Relaxed structures: Si2GeC

In Si2GeC, every Si atom was replaced by Nb, Mo, Sn or Ta. Each began in the structure of Si2GeC, and the atoms and the lattice relaxed within its symmetry.

Mo2GeC (P3m1), relaxed in LDA:
{"group": "P3m1", "cell": {"a": 3.196, "c": 6.516}, "sites": [["C", "1c", "2/3", "1/3", 0.4773], ["Ge", "1b", "1/3", "2/3", 0.7948], ["Mo", "1b", "1/3", "2/3", 0.3926], ["Mo", "1c", "2/3", "1/3", 0.0853]]}
